Magnetic moments of Eu4Sm5Ga4 (I4/m)

The starting structure is that of Sm9Ga4 (I4/m), with the Sm on one of its sites replaced by Eu.

Method
VASP relaxed the atoms and the lattice in PBE+U, with PBE PAW potentials (Ga_d, Sm_3, Eu), a 520 eV cutoff, Gaussian smearing of 0.1 eV, U = 6 eV on Eu f and 5×5×5 k-points along the computed cell's own vectors. The spins are collinear and spin–orbit coupling is left out, so no moment has an orbital part. An atom's moment is the part within a sphere round it, so the atoms' moments needn't add up to the cell's. In a test, a search of spin orders like the one below ended with antiparallel spins for three in four known antiferromagnets, and with parallel ones for seven in eight ferromagnets.

Computing times, on virtual CPUs of a shared Intel Xeon server
Method | k-points | Work | Runs | Total CPU time
PBE+U (VASP) | 5×5×5 | 1 cell of 13 atoms, relaxed | 7 | 56 h
A total includes any relaxation, mostly from another method's geometry, and further runs for band edges, spin states, other properties or references, whose cells and meshes can differ.

The 4f electrons of Sm are frozen in the core, as in Sm³⁺, so no computed moment includes theirs. By Hund's rules the free ion has 0.71 μB, from spin and orbit together, and a crystal's field can lower that. The PBE+U formation energy is against the pure elements, each relaxed by the same method, and has no fitted corrections. In a test on known compounds, such values lay typically 0.05 eV per atom from measured enthalpies, and over 0.18 in one case of ten. It doesn't show whether the crystal is stable against other compounds.

Results
Property | Method and value
Net spin moment of the 13-atom cell, without the 4f electrons of Sm | PBE+U gives 29.08 μB
Formation energy | PBE+U gives −0.337 eV/atom
Volume | PBE+U gives 30.16 Å³ per atom

In PBE+U the state given has parallel spins, and no gap or one of under 0.1 eV. Its spins started with sizes of 7 μB on Eu. The crystal was first relaxed from a start with parallel spins, and two other patterns of signs were then tried at that geometry. The first state is the one given. The nearest other had antiparallel spins that cancel, and lay 5 meV per atom of Eu above it. So small a difference leaves the true order open. The relaxation kept the symmetry of the atoms and their starting spins. Any distortions of under 0.02 Å were then averaged out.

Structure
The crystal is tetragonal, I4/m (No. 87), with a = 12.186 Å, c = 5.281 Å. These and the sites are of the conventional cell, and the computed one has 13 atoms.

Element | Site | Position | Spin moment in PBE+U, without the 4f electrons of Sm (μB)
Ga | 8h | 0.2710, 0.3851, 0 | −0.02
Sm | 2b | 0, 0, 1/2 | −0.01
Sm | 8h | 0.1129, 0.1802, 0 | −0.01
Eu | 8h | 0.3972, 0.1285, 0 | 6.79